Relaxed structures: CdSnO3

In CdSnO3, every Sn atom was replaced by Si or Hf. Each began in the structure of CdSnO3, and the atoms and the lattice relaxed within its symmetry.

CdSiO3 (C2/m), unstable to distortion according to a learned potential, relaxed in r2SCAN (VASP):
{"group": "C2/m", "cell": {"a": 11.609, "b": 2.871, "c": 6.711, "beta": 106.46}, "sites": [["Cd", "4i", 0.1244, 0.5, 0.3301], ["O", "4i", 0.0685, 0.5, 0.8282], ["O", "4i", 0.1632, 0, 0.591], ["O", "4i", 0.212, 0, 0.1092], ["Si", "4i", 0.1597, 0, 0.8362]]}

CdSiO3 (C2/m), unstable to distortion according to a learned potential, relaxed in PBE (VASP):
{"group": "C2/m", "cell": {"a": 11.669, "b": 2.895, "c": 6.918, "beta": 107.15}, "sites": [["Cd", "4i", 0.1236, 0.5, 0.3368], ["O", "4i", 0.0688, 0.5, 0.8214], ["O", "4i", 0.1682, 0, 0.5953], ["O", "4i", 0.2112, 0, 0.1056], ["Si", "4i", 0.1628, 0, 0.8359]]}

CdHfO3 (C2/m), relaxed in r2SCAN (VASP):
{"group": "C2/m", "cell": {"a": 12.185, "b": 3.251, "c": 7.173, "beta": 107.14}, "sites": [["Cd", "4i", 0.1414, 0.5, 0.3363], ["Hf", "4i", 0.1461, 0, 0.8234], ["O", "4i", 0.045, 0.5, 0.8137], ["O", "4i", 0.1551, 0, 0.553], ["O", "4i", 0.2221, 0, 0.1293]]}
